Relaxed structures from a DFT study of Ga on Zr's site in ZrO2 (Pca21)

They can include metastable forms and reference structures, such as a clean host or a free molecule. Learned potentials proposed many of the starting structures, and made any amorphous part.

A periodic cell (GaO128Zr63, atomic moments summing to 0.8 μB), relaxed in r2SCAN:
192
Lattice="0 10.1442 10.1948 0 10.1442 -10.1948 -10.5722 10.1442 0" pbc="T T T"
O -1.141 10.367 -9.03
O -3.855 15.041 -8.914
O -6.495 15.4 -8.914
O -9.111 20.117 -8.887
O -7.217 18.095 -8.376
O -1.936 13.06 -8.342
Zr -0.149 8.99 -7.692
Zr -2.774 11.335 -7.679
Zr -5.451 14.029 -7.642
Zr -8.089 16.4 -7.649
O -1.414 10.337 -6.412
O -4.075 15.032 -6.37
O -6.721 15.394 -6.363
O -9.349 20.099 -6.361
O -0.706 7.965 -5.835
O -3.35 12.331 -5.837
O -5.997 13.023 -5.82
O -0.705 13.031 -5.805
O -8.636 17.402 -5.821
O -3.362 17.412 -5.833
O -6.001 18.094 -5.826
O -8.632 22.484 -5.808
Zr -2.474 8.966 -5.125
Zr -5.12 11.32 -5.106
Zr -7.776 14.021 -5.097
Zr -2.487 14.026 -5.103
Zr -10.417 16.421 -5.112
Zr -5.13 16.399 -5.098
Zr -7.771 19.105 -5.103
Zr -10.406 21.471 -5.109
O -1.207 5.259 -3.816
O -3.862 9.951 -3.829
O -6.507 10.335 -3.817
O -1.223 10.328 -3.843
O -9.155 15.027 -3.817
O -3.864 15.028 -3.822
O -6.51 15.397 -3.818
O -1.216 15.388 -3.817
O -9.152 20.099 -3.818
O -3.863 20.087 -3.827
O -6.507 20.477 -3.818
O -9.147 25.172 -3.812
O -1.938 7.943 -3.293
O -4.584 12.335 -3.282
O -7.239 13.024 -3.261
O -1.942 13.018 -3.273
O -9.866 17.407 -3.279
O -4.588 17.404 -3.276
O -7.23 18.095 -3.276
O -1.924 18.066 -3.328
O -9.872 22.47 -3.269
O -7.225 23.175 -3.267
Zr -0.137 3.881 -2.597
Zr -5.458 8.958 -2.561
Zr -0.173 8.958 -2.567
Zr -2.816 11.327 -2.562
Zr -5.463 14.024 -2.555
Zr -0.169 14.026 -2.553
Zr -8.097 16.407 -2.558
Zr -2.804 16.404 -2.562
Zr -5.457 19.107 -2.553
Zr -8.096 21.471 -2.554
Zr -2.796 6.25 -2.539
Zr -8.143 11.332 -2.524
O -1.574 20.32 -1.394
O -1.425 5.15 -1.259
O -4.088 9.958 -1.274
O -6.75 10.334 -1.264
O -1.44 10.32 -1.286
O -9.384 15.024 -1.265
O -4.09 15.017 -1.267
O -6.727 15.405 -1.269
O -1.441 15.388 -1.271
O -9.376 20.096 -1.271
O -4.139 20.136 -1.271
O -6.745 20.471 -1.266
O -9.361 25.172 -1.268
O -0.73 7.921 -0.757
O -3.368 17.411 -0.751
O -0.643 2.63 -0.725
O -3.345 7.249 -0.723
O -5.996 7.963 -0.728
O -3.369 12.335 -0.733
O -8.74 12.39 -0.702
O -6.045 13.001 -0.734
O -0.718 13.019 -0.726
O -8.644 17.4 -0.729
O -6.009 18.094 -0.728
O -0.721 18.057 -0.73
O -8.635 22.481 -0.724
O -3.261 22.482 -0.722
O -5.969 23.173 -0.73
O -8.642 27.567 -0.739
Zr -5.138 6.27 -0.006
Zr -7.787 8.969 0.003
Zr -2.488 8.96 -0.012
Zr -5.131 11.325 0.001
Zr -2.492 14.03 -0.006
Zr -7.772 14.055 0.011
Zr -10.413 16.404 0.002
Zr -5.123 16.403 -0.012
Zr -7.775 19.099 -0.007
Zr -2.482 19.114 -0.022
Zr -10.412 21.474 -0.01
Zr -5.137 21.469 0.002
Zr -7.765 24.18 -0.005
Zr -10.413 26.542 -0.007
Zr -2.511 3.904 0.053
Ga -10.251 11.299 0.191
O -1.204 5.255 1.281
O -3.855 9.96 1.272
O -6.49 10.334 1.286
O -1.216 10.327 1.259
O -9.141 15.041 1.288
O -3.852 15.042 1.281
O -6.498 15.413 1.282
O -1.215 15.41 1.281
O -9.14 20.107 1.277
O -3.84 20.119 1.271
O -6.488 20.473 1.273
O -9.137 25.169 1.281
O -4.575 7.266 1.819
O -1.928 7.952 1.806
O -4.574 12.347 1.814
O -7.214 13.038 1.824
O -1.933 13.028 1.82
O -9.855 17.417 1.809
O -4.564 17.42 1.81
O -7.216 18.105 1.828
O -1.924 18.131 1.835
O -9.865 22.477 1.821
O -4.556 22.498 1.802
O -7.209 23.161 1.812
O -9.853 27.558 1.815
O -9.857 12.338 1.855
Zr -5.445 8.959 2.546
Zr -0.159 8.965 2.534
Zr -2.805 11.33 2.539
Zr -5.44 14.044 2.549
Zr -0.159 14.033 2.544
Zr -2.795 16.419 2.544
Zr -5.436 19.106 2.546
Zr -8.087 21.474 2.54
Zr -0.147 3.881 2.567
Zr -2.798 6.271 2.559
Zr -8.071 11.343 2.565
Zr -8.089 16.414 2.559
O -1.435 5.262 3.836
O -4.069 9.966 3.82
O -6.706 10.33 3.835
O -1.42 10.333 3.802
O -9.354 15.042 3.84
O -4.065 15.036 3.831
O -6.708 15.41 3.83
O -1.429 15.407 3.829
O -9.348 20.095 3.83
O -4.057 20.104 3.814
O -6.705 20.479 3.821
O -9.364 25.178 3.829
O -0.711 7.949 4.34
O -8.636 22.481 4.345
O -3.349 12.336 4.374
O -5.995 13.026 4.368
O -0.712 13.028 4.367
O -8.635 17.414 4.381
O -3.353 17.413 4.367
O -5.99 18.104 4.375
Zr -2.471 8.96 5.084
Zr -5.125 11.328 5.096
Zr -7.765 14.044 5.101
Zr -2.482 14.035 5.093
Zr -10.418 16.415 5.112
Zr -5.119 16.407 5.097
Zr -7.763 19.115 5.099
Zr -10.409 21.468 5.074
O -1.209 10.334 6.336
O -3.848 15.035 6.384
O -6.499 15.405 6.374
O -9.145 20.099 6.402
O -4.581 12.341 6.917
O -1.913 13.026 6.931
O -9.868 17.408 6.927
O -4.572 17.4 6.932
O -7.215 18.094 6.913
O -9.85 22.499 6.86
Zr -2.794 11.305 7.62
Zr -5.446 14.036 7.637
Zr -8.104 16.407 7.64
Zr -0.173 8.993 7.682
O -4.082 15.031 8.935
O -6.721 15.405 8.926
O -9.437 20.172 8.989

A periodic cell (GaO128Zr63, charge -3), relaxed in r2SCAN:
192
Lattice="0 10.1442 10.1948 0 10.1442 -10.1948 -10.5722 10.1442 0" pbc="T T T"
O -1.379 10.257 -8.851
O -3.879 15.048 -8.91
O -6.507 15.399 -8.926
O -9.084 19.989 -8.823
O -1.947 13.047 -8.349
O -7.176 18.058 -8.339
Zr -0.168 9.002 -7.69
Zr -2.804 11.307 -7.679
Zr -5.447 14.039 -7.658
Zr -8.1 16.405 -7.65
O -4.072 15.031 -6.368
O -6.713 15.402 -6.368
O -1.412 10.362 -6.338
O -9.364 20.091 -6.326
O -0.712 7.963 -5.816
O -3.343 12.33 -5.8
O -5.983 13.024 -5.84
O -0.699 13.067 -5.751
O -8.626 17.401 -5.803
O -3.36 17.414 -5.828
O -5.992 18.108 -5.797
O -8.588 22.437 -5.697
Zr -2.467 8.968 -5.108
Zr -5.12 11.333 -5.103
Zr -7.76 14.027 -5.091
Zr -2.486 14.031 -5.094
Zr -10.414 16.409 -5.106
Zr -5.125 16.405 -5.102
Zr -7.778 19.114 -5.1
Zr -10.404 21.485 -5.098
O -1.226 5.268 -3.832
O -3.855 9.962 -3.826
O -6.498 10.316 -3.829
O -1.214 10.342 -3.808
O -3.858 15.039 -3.82
O -9.125 15.055 -3.828
O -6.497 15.416 -3.82
O -1.213 15.398 -3.812
O -9.152 20.101 -3.8
O -3.872 20.088 -3.822
O -6.514 20.491 -3.816
O -9.146 25.186 -3.8
O -1.939 7.975 -3.266
O -4.567 12.333 -3.271
O -7.174 13.011 -3.319
O -9.877 17.417 -3.275
O -4.586 17.41 -3.269
O -7.238 18.115 -3.263
O -1.914 18.055 -3.339
O -1.947 13.041 -3.246
O -9.884 22.474 -3.23
O -7.236 23.196 -3.239
Zr -2.817 6.274 -2.57
Zr -5.448 8.979 -2.55
Zr -2.799 11.328 -2.556
Zr -5.448 14.031 -2.556
Zr -8.096 16.404 -2.556
Zr -2.801 16.41 -2.555
Zr -5.465 19.108 -2.552
Zr -8.102 21.484 -2.554
Zr -0.175 3.885 -2.534
Zr -0.161 8.969 -2.549
Zr -8.116 11.312 -2.522
Zr -0.165 14.043 -2.545
O -1.634 20.262 -1.407
O -1.446 5.397 -1.282
O -4.042 9.957 -1.277
O -1.421 10.348 -1.271
O -6.621 10.397 -1.266
O -4.059 15.029 -1.276
O -9.354 15.084 -1.286
O -6.707 15.419 -1.281
O -1.428 15.407 -1.27
O -9.366 20.115 -1.271
O -4.172 20.13 -1.266
O -6.754 20.477 -1.27
O -9.36 25.155 -1.262
O -8.516 12.425 -0.844
O -0.74 3.105 -0.744
O -3.37 7.287 -0.733
O -5.996 7.958 -0.748
O -0.698 7.997 -0.699
O -3.327 12.326 -0.718
O -0.707 13.037 -0.714
O -5.915 13.085 -0.695
O -8.653 17.428 -0.732
O -3.368 17.401 -0.741
O -6.01 18.097 -0.717
O -0.685 18.083 -0.7
O -8.636 22.478 -0.707
O -3.351 22.47 -0.716
O -6 23.183 -0.731
O -8.589 27.457 -0.63
Zr -2.469 3.905 -0.021
Zr -5.13 6.269 -0.003
Zr -7.773 8.989 -0.009
Zr -2.483 8.97 -0.01
Zr -5.117 11.34 -0.009
Ga -10.478 11.459 0.006
Zr -7.766 14.034 -0.013
Zr -2.483 14.038 -0.008
Zr -10.429 16.402 -0.013
Zr -5.124 16.397 -0.012
Zr -7.784 19.108 -0.008
Zr -2.512 19.109 0.021
Zr -10.417 21.479 -0.009
Zr -5.153 21.483 -0.001
Zr -7.771 24.19 -0.009
Zr -10.405 26.55 0.022
O -1.242 5.295 1.277
O -3.857 9.965 1.276
O -6.486 10.324 1.273
O -1.224 10.343 1.272
O -9.165 15.029 1.277
O -3.871 15.022 1.273
O -6.506 15.429 1.289
O -1.219 15.37 1.277
O -9.163 20.101 1.263
O -3.946 20.083 1.27
O -6.538 20.485 1.276
O -9.146 25.145 1.293
O -4.567 7.276 1.814
O -1.944 7.967 1.824
O -4.576 12.335 1.847
O -7.208 13.019 1.811
O -1.942 13.021 1.824
O -9.866 17.41 1.824
O -4.586 17.403 1.824
O -1.911 18.012 1.814
O -7.238 18.103 1.828
O -9.874 22.472 1.823
O -4.583 22.481 1.823
O -7.218 23.169 1.812
O -9.877 27.516 1.87
O -9.83 12.352 2.094
Zr -2.81 6.258 2.54
Zr -5.455 8.963 2.547
Zr -0.168 8.964 2.527
Zr -8.128 11.31 2.543
Zr -2.81 11.329 2.547
Zr -5.468 14.03 2.541
Zr -0.163 14.03 2.55
Zr -8.106 16.394 2.545
Zr -2.81 16.385 2.547
Zr -5.466 19.106 2.533
Zr -8.099 21.475 2.531
Zr -0.181 3.889 2.562
O -1.438 5.277 3.843
O -4.07 9.96 3.826
O -6.71 10.326 3.831
O -1.426 10.327 3.813
O -9.358 15.037 3.846
O -4.084 15.022 3.832
O -6.724 15.406 3.829
O -1.432 15.402 3.824
O -9.356 20.106 3.791
O -4.066 20.096 3.821
O -6.714 20.483 3.823
O -9.369 25.172 3.835
O -0.702 7.955 4.349
O -8.637 22.494 4.34
O -3.353 12.328 4.384
O -5.994 13.037 4.383
O -0.722 13.026 4.361
O -8.643 17.413 4.377
O -3.351 17.405 4.381
O -5.997 18.098 4.361
Zr -2.469 8.959 5.095
Zr -5.134 11.327 5.085
Zr -7.775 14.037 5.112
Zr -2.482 14.031 5.099
Zr -10.415 16.417 5.119
Zr -5.134 16.405 5.089
Zr -7.775 19.116 5.093
Zr -10.408 21.47 5.079
O -1.218 10.348 6.348
O -9.167 20.135 6.304
O -3.871 15.033 6.372
O -6.503 15.411 6.377
O -4.611 12.337 6.912
O -1.954 13.028 6.914
O -9.867 17.416 6.949
O -4.589 17.421 6.908
O -7.218 18.093 6.903
O -9.857 22.508 6.881
Zr -2.829 11.315 7.642
Zr -5.451 14.043 7.639
Zr -0.156 9.007 7.701
Zr -8.1 16.426 7.671
O -9.093 19.841 8.764
O -4.072 15.044 8.918
O -6.703 15.404 8.919

A periodic cell (GaO128Zr63, charge -2, atomic moments summing to 0.8 μB), relaxed in r2SCAN:
192
Lattice="0 10.1442 10.1948 0 10.1442 -10.1948 -10.5722 10.1442 0" pbc="T T T"
O -1.267 10.36 -8.935
O -3.87 15.037 -8.916
O -6.505 15.401 -8.922
O -9.129 20.083 -8.892
O -1.951 13.061 -8.334
O -7.207 18.086 -8.345
Zr -0.163 9.012 -7.705
Zr -2.794 11.317 -7.681
Zr -5.449 14.035 -7.654
Zr -8.098 16.408 -7.647
O -1.41 10.349 -6.371
O -4.072 15.027 -6.37
O -6.716 15.398 -6.367
O -9.355 20.097 -6.358
O -0.706 7.96 -5.825
O -3.342 12.327 -5.809
O -5.987 13.023 -5.824
O -0.698 13.047 -5.79
O -8.631 17.397 -5.805
O -3.36 17.41 -5.835
O -5.994 18.1 -5.812
O -8.625 22.468 -5.787
Zr -2.464 8.962 -5.117
Zr -5.118 11.325 -5.105
Zr -7.768 14.025 -5.087
Zr -2.483 14.027 -5.099
Zr -10.419 16.406 -5.098
Zr -5.124 16.398 -5.103
Zr -7.773 19.105 -5.106
Zr -10.405 21.476 -5.108
O -1.215 5.252 -3.814
O -3.853 9.955 -3.829
O -6.498 10.319 -3.825
O -1.215 10.332 -3.824
O -9.136 15.036 -3.816
O -3.856 15.032 -3.821
O -6.498 15.405 -3.82
O -1.209 15.391 -3.814
O -9.149 20.099 -3.817
O -3.866 20.087 -3.826
O -6.51 20.479 -3.821
O -9.142 25.177 -3.808
O -1.934 7.955 -3.279
O -4.573 12.329 -3.273
O -7.209 13.02 -3.273
O -1.939 13.026 -3.263
O -9.87 17.41 -3.271
O -4.586 17.404 -3.274
O -7.232 18.101 -3.272
O -1.922 18.061 -3.331
O -9.874 22.472 -3.259
O -7.232 23.176 -3.267
Zr -2.804 6.254 -2.558
Zr -5.448 8.965 -2.555
Zr -0.163 8.962 -2.558
Zr -2.803 11.324 -2.562
Zr -5.454 14.025 -2.554
Zr -0.162 14.034 -2.551
Zr -8.094 16.394 -2.554
Zr -2.8 16.408 -2.554
Zr -5.458 19.102 -2.557
Zr -8.097 21.474 -2.557
Zr -0.169 3.855 -2.515
Zr -8.128 11.305 -2.509
O -1.547 20.34 -1.378
O -1.437 5.292 -1.266
O -4.05 9.951 -1.279
O -1.424 10.335 -1.28
O -6.651 10.368 -1.266
O -9.355 15.045 -1.27
O -4.07 15.024 -1.271
O -6.714 15.404 -1.276
O -1.43 15.397 -1.271
O -9.365 20.104 -1.277
O -4.134 20.116 -1.273
O -6.739 20.472 -1.274
O -9.359 25.155 -1.265
O -0.712 2.947 -0.684
O -3.356 7.267 -0.731
O -5.996 7.953 -0.744
O -0.709 7.963 -0.724
O -8.627 12.341 -0.73
O -3.342 12.331 -0.729
O -5.969 13.046 -0.712
O -0.71 13.026 -0.722
O -8.648 17.413 -0.732
O -3.362 17.41 -0.741
O -6.007 18.093 -0.725
O -0.701 18.074 -0.717
O -8.638 22.476 -0.721
O -3.358 22.468 -0.719
O -6.004 23.171 -0.736
O -8.603 27.485 -0.67
Zr -2.47 3.873 -0.003
Zr -5.13 6.26 -0.011
Zr -7.79 8.99 -0.018
Zr -2.483 8.962 -0.013
Zr -5.118 11.327 -0.013
Zr -7.775 14.014 -0.009
Zr -2.484 14.035 -0.007
Zr -10.417 16.396 -0.009
Zr -5.121 16.398 -0.012
Zr -7.777 19.102 -0.011
Zr -2.479 19.129 -0.011
Zr -10.414 21.474 -0.013
Zr -5.142 21.476 -0.007
Zr -7.77 24.183 -0.007
Zr -10.402 26.547 0.008
Ga -10.391 11.54 0.159
O -1.224 5.284 1.284
O -3.86 9.959 1.27
O -6.494 10.331 1.275
O -1.221 10.335 1.264
O -9.152 15.034 1.281
O -3.858 15.031 1.276
O -6.501 15.414 1.281
O -1.217 15.395 1.282
O -9.154 20.103 1.263
O -3.897 20.092 1.268
O -6.519 20.477 1.273
O -9.144 25.158 1.291
O -4.575 7.269 1.812
O -1.941 7.959 1.816
O -4.576 12.338 1.828
O -7.213 13.026 1.823
O -1.937 13.023 1.821
O -9.861 17.412 1.815
O -4.58 17.403 1.824
O -7.227 18.101 1.821
O -1.922 18.087 1.822
O -9.869 22.476 1.818
O -4.58 22.48 1.821
O -7.217 23.166 1.813
O -9.867 27.546 1.84
O -9.854 12.36 1.908
Zr -2.811 6.255 2.539
Zr -5.456 8.958 2.541
Zr -0.166 8.962 2.527
Zr -8.103 11.315 2.534
Zr -2.81 11.328 2.541
Zr -5.454 14.035 2.541
Zr -0.162 14.033 2.549
Zr -8.095 16.4 2.544
Zr -2.8 16.407 2.543
Zr -5.449 19.107 2.533
Zr -8.094 21.472 2.532
Zr -0.172 3.907 2.559
O -1.437 5.272 3.839
O -4.071 9.961 3.82
O -6.712 10.329 3.826
O -1.425 10.328 3.805
O -9.359 15.041 3.84
O -4.075 15.03 3.828
O -6.718 15.405 3.827
O -1.432 15.404 3.83
O -9.353 20.103 3.797
O -4.059 20.097 3.816
O -6.708 20.481 3.819
O -9.369 25.174 3.837
O -0.703 7.953 4.346
O -8.636 22.489 4.346
O -3.351 12.332 4.374
O -5.995 13.031 4.375
O -0.717 13.025 4.363
O -8.637 17.413 4.373
O -3.349 17.408 4.373
O -5.99 18.098 4.362
Zr -2.472 8.956 5.088
Zr -5.128 11.327 5.088
Zr -7.771 14.035 5.099
Zr -2.477 14.031 5.1
Zr -10.412 16.419 5.117
Zr -5.126 16.403 5.092
Zr -7.766 19.115 5.091
Zr -10.406 21.466 5.076
O -1.215 10.338 6.34
O -9.155 20.126 6.322
O -3.861 15.03 6.373
O -6.499 15.402 6.373
O -4.599 12.334 6.91
O -1.946 13.025 6.928
O -9.861 17.41 6.939
O -4.577 17.407 6.916
O -7.215 18.091 6.904
O -9.861 22.487 6.895
Zr -2.808 11.306 7.642
Zr -5.448 14.033 7.637
Zr -0.152 9.005 7.686
Zr -8.096 16.414 7.659
O -9.199 19.94 8.829
O -4.074 15.031 8.917
O -6.709 15.396 8.92

A periodic cell (GaO64Zr31, charge +1), relaxed in r2SCAN:
96
Lattice="10.5722 0 0 5.2861 -10.1442 0 5.2861 0 -10.1948" pbc="T T T"
Zr 8.061 -1.162 -10.182
Zr 13.421 -6.164 -10.059
O 11.961 -7.972 -9.626
O 19.995 -9.883 -9.027
O 14.662 -9.954 -8.942
O 17.286 -5.26 -8.926
O 11.972 -5.223 -8.865
O 14.619 -4.864 -8.929
O 9.335 -4.831 -8.932
O 12.023 -0.161 -8.941
O 6.758 -0.301 -8.845
O 16.598 -7.935 -8.408
O 8.683 -7.233 -8.395
O 5.989 -2.908 -8.374
O 11.311 -2.855 -8.414
O 8.666 -2.186 -8.374
O 13.932 -2.135 -8.364
O 11.401 -7.874 -8.254
O 13.985 -7.213 -8.277
Zr 13.112 -9.007 -7.685
Zr 18.378 -8.943 -7.69
Zr 7.751 -3.856 -7.659
Zr 10.44 -1.188 -7.661
Zr 5.174 -1.136 -7.712
Zr 15.739 -6.253 -7.628
Zr 10.358 -6.107 -7.622
Zr 13.062 -3.838 -7.619
O 9.192 -9.946 -6.438
O 14.467 -9.949 -6.386
O 6.529 -5.253 -6.354
O 9.15 -4.858 -6.36
O 14.453 -4.871 -6.375
O 6.537 -0.177 -6.369
O 11.826 -0.178 -6.4
O 11.786 -5.224 -6.346
O 9.875 -7.259 -5.881
O 7.251 -7.971 -5.831
O 12.532 -7.964 -5.823
O 15.204 -7.247 -5.792
O 7.231 -2.877 -5.816
O 12.508 -2.876 -5.825
O 4.605 -2.187 -5.848
O 9.888 -2.18 -5.833
Zr 13.427 -1.196 -5.178
Zr 16.031 -8.969 -5.121
Zr 10.772 -8.944 -5.14
Zr 8.09 -6.269 -5.1
Zr 13.386 -6.256 -5.126
Zr 5.453 -3.883 -5.098
Zr 10.738 -3.867 -5.063
Zr 8.111 -1.185 -5.107
O 9.356 -9.974 -3.877
O 12.011 -0.252 -3.857
O 14.669 -9.97 -3.836
O 6.72 -5.274 -3.813
O 12.009 -5.272 -3.812
O 9.368 -4.93 -3.811
O 14.648 -4.895 -3.824
O 6.719 -0.2 -3.824
O 11.255 -7.962 -3.293
O 8.63 -7.299 -3.291
O 13.93 -7.288 -3.328
O 11.283 -2.895 -3.251
O 3.366 -2.206 -3.317
O 8.672 -2.224 -3.288
O 6.055 -7.981 -3.249
O 6.01 -2.909 -3.248
Zr 7.815 -9.07 -2.704
Zr 13.034 -8.957 -2.582
Zr 5.112 -6.301 -2.57
Zr 7.785 -3.921 -2.559
Zr 13.07 -3.895 -2.571
Zr 5.122 -1.217 -2.565
Zr 10.398 -6.275 -2.539
Zr 10.413 -1.179 -2.541
O 6.448 -10.049 -1.265
O 9.088 -9.972 -1.306
O 14.331 -10.026 -1.334
O 11.793 -5.269 -1.268
O 3.883 -4.92 -1.278
O 9.182 -4.878 -1.254
O 6.453 -0.199 -1.275
O 6.553 -5.394 -1.235
O 12.408 -7.913 -0.782
O 4.508 -7.381 -0.821
O 9.607 -7.371 -0.755
O 1.922 -2.832 -0.771
O 7.238 -2.934 -0.735
O 4.576 -2.204 -0.738
O 9.89 -2.161 -0.711
Ga 5.15 -9.048 -0.217
Zr 10.736 -8.971 -0.023
Zr 13.394 -6.282 -0.018
Zr 5.454 -3.895 -0.035
Zr 10.762 -3.874 -0.023
Zr 8.069 -1.207 -0.012

A periodic cell (GaO64Zr31, charge +1), relaxed in r2SCAN:
96
Lattice="10.5722 0 0 5.2861 -10.1442 0 5.2861 0 -10.1948" pbc="T T T"
Zr 16.033 -8.958 -10.174
Zr 18.682 -6.291 -10.179
Zr 10.758 -3.933 -10.188
Zr 13.351 -1.256 -10.121
Zr 8.181 -1.309 -10.039
Ga 10.771 -8.697 -9.906
O 6.743 -0.113 -9.082
O 19.97 -9.877 -8.977
O 14.722 -9.996 -8.889
O 12.015 -5.282 -8.912
O 17.285 -5.241 -8.911
O 9.358 -4.854 -8.894
O 14.655 -4.892 -8.922
O 12.042 -0.189 -8.862
O 6.088 -2.804 -8.463
O 16.615 -7.932 -8.425
O 13.971 -7.29 -8.412
O 11.347 -2.871 -8.393
O 13.987 -2.199 -8.382
O 8.643 -7.226 -8.331
O 8.719 -2.212 -8.283
O 11.312 -7.938 -8.244
Zr 13.109 -8.977 -7.676
Zr 15.724 -6.255 -7.656
Zr 5.154 -1.125 -7.73
Zr 18.388 -8.938 -7.643
Zr 10.409 -6.228 -7.625
Zr 7.761 -3.918 -7.62
Zr 13.081 -3.909 -7.642
Zr 10.497 -1.192 -7.581
O 9.181 -9.958 -6.389
O 14.463 -9.965 -6.377
O 11.824 -5.266 -6.369
O 6.505 -5.249 -6.362
O 9.162 -4.876 -6.351
O 14.453 -4.899 -6.362
O 6.543 -0.201 -6.448
O 11.828 -0.178 -6.276
O 15.169 -7.292 -5.857
O 12.522 -2.864 -5.854
O 4.596 -2.179 -5.863
O 12.555 -7.997 -5.797
O 7.241 -7.949 -5.825
O 9.878 -7.249 -5.805
O 7.221 -2.887 -5.829
O 9.901 -2.183 -5.777
Zr 10.741 -8.971 -5.156
Zr 16.028 -8.948 -5.058
Zr 13.409 -6.28 -5.105
Zr 8.09 -6.25 -5.103
Zr 5.444 -3.861 -5.074
Zr 10.759 -3.91 -5.113
Zr 8.09 -1.177 -5.141
Zr 13.415 -1.183 -5.077
O 6.692 -0.206 -3.854
O 14.628 -9.977 -3.834
O 9.37 -9.937 -3.815
O 6.733 -5.253 -3.808
O 12.033 -5.29 -3.817
O 9.386 -4.893 -3.809
O 14.671 -4.927 -3.801
O 12.025 -0.227 -3.613
O 6.048 -7.903 -3.325
O 11.276 -7.946 -3.323
O 13.961 -7.293 -3.278
O 8.661 -7.242 -3.287
O 6.007 -2.883 -3.252
O 11.32 -2.933 -3.324
O 3.408 -2.248 -3.337
O 8.634 -2.236 -3.335
Zr 12.975 -8.925 -2.629
Zr 10.439 -6.237 -2.553
Zr 13.088 -3.911 -2.567
Zr 10.338 -1.323 -2.636
Zr 7.803 -8.857 -2.538
Zr 5.132 -6.3 -2.496
Zr 7.77 -3.922 -2.548
Zr 5.099 -1.199 -2.541
O 8.959 -10.089 -1.261
O 14.29 -10.057 -1.315
O 15.744 -9.821 -1.282
O 6.524 -5.295 -1.262
O 11.794 -5.221 -1.26
O 9.15 -4.934 -1.263
O 6.478 -0.178 -1.262
O 3.853 -4.894 -1.249
O 1.872 -2.732 -0.856
O 12.478 -7.93 -0.79
O 9.808 -7.357 -0.804
O 9.825 -2.226 -0.78
O 7.157 -8.048 -0.703
O 7.232 -2.913 -0.726
O 4.609 -2.24 -0.71
O 4.588 -7.241 -0.607
Zr 8.087 -6.308 -0.011
Zr 10.737 -3.879 -0.008

A periodic cell (GaO64Zr31, charge +1), relaxed in HSE06:
96
Lattice="10.5722 0 0 5.2861 -10.1442 0 5.2861 0 -10.1948" pbc="T T T"
Zr 16.003 -8.938 -10.185
Zr 10.713 -3.886 -10.171
Zr 15.997 -3.834 -10.17
Zr 8.085 -1.189 -10.188
Zr 18.502 -6.201 -10.086
Zr 13.406 -6.128 -10.14
Ga 10.83 -9.216 -9.897
O 19.981 -9.988 -8.968
O 14.673 -9.965 -8.929
O 11.994 -5.233 -8.889
O 17.264 -5.2 -8.862
O 9.346 -4.893 -8.898
O 14.637 -4.875 -8.892
O 6.758 -0.204 -8.859
O 12.023 -0.134 -8.911
O 16.612 -7.864 -8.459
O 8.704 -7.301 -8.482
O 11.318 -7.976 -8.354
O 13.94 -7.27 -8.417
O 6.001 -2.854 -8.362
O 11.29 -2.849 -8.407
O 8.655 -2.197 -8.393
O 13.922 -2.191 -8.361
Zr 18.361 -8.944 -7.665
Zr 13.061 -8.927 -7.608
Zr 10.415 -6.285 -7.634
Zr 15.677 -6.255 -7.605
Zr 13.027 -3.854 -7.6
Zr 7.779 -3.847 -7.592
Zr 5.118 -1.2 -7.614
Zr 10.407 -1.182 -7.637
O 9.117 -9.976 -6.385
O 14.421 -9.981 -6.373
O 11.776 -0.176 -6.367
O 6.461 -5.229 -6.341
O 11.747 -5.241 -6.332
O 9.106 -4.921 -6.345
O 14.388 -4.903 -6.342
O 6.48 -0.164 -6.342
O 17.768 -7.916 -5.935
O 9.83 -7.304 -5.871
O 15.112 -7.289 -5.862
O 9.836 -2.227 -5.859
O 12.497 -7.93 -5.814
O 7.193 -2.85 -5.826
O 12.469 -2.862 -5.826
O 4.542 -2.205 -5.829
Zr 10.729 -8.957 -5.088
Zr 16.016 -8.96 -5.124
Zr 8.081 -6.286 -5.093
Zr 13.367 -6.258 -5.054
Zr 5.435 -3.869 -5.087
Zr 10.714 -3.878 -5.05
Zr 8.094 -1.173 -5.082
Zr 13.365 -1.193 -5.099
O 9.344 -9.978 -3.826
O 14.666 -9.966 -3.842
O 6.723 -5.237 -3.806
O 12.025 -5.247 -3.773
O 9.363 -4.922 -3.798
O 14.668 -4.889 -3.797
O 6.713 -0.179 -3.807
O 11.997 -0.191 -3.8
O 6.078 -7.901 -3.437
O 11.295 -7.915 -3.305
O 8.661 -7.318 -3.326
O 6.004 -2.854 -3.296
O 3.348 -2.224 -3.293
O 8.666 -2.21 -3.308
O 14.016 -7.297 -3.249
O 11.294 -2.875 -3.244
Zr 7.74 -9.002 -2.598
Zr 13.051 -8.967 -2.555
Zr 5.215 -6.241 -2.631
Zr 10.381 -6.271 -2.539
Zr 13.045 -3.893 -2.508
Zr 7.759 -3.845 -2.539
Zr 5.105 -1.19 -2.548
Zr 10.389 -1.149 -2.499
O 14.284 -10.071 -1.347
O 9.066 -9.973 -1.272
O 6.474 -5.189 -1.267
O 6.402 -0.138 -1.254
O 3.84 -5.166 -1.239
O 11.709 -5.239 -1.222
O 9.119 -4.856 -1.244
O 1.16 -0.102 -1.187
O 7.025 -7.724 -0.896
O 12.561 -7.903 -0.76
O 5.577 -7.653 -0.816
O 9.731 -7.311 -0.771
O 7.189 -2.843 -0.75
O 4.521 -2.265 -0.785
O 1.931 -2.892 -0.716
O 9.849 -2.19 -0.718
Zr 8.059 -1.176 -0.001
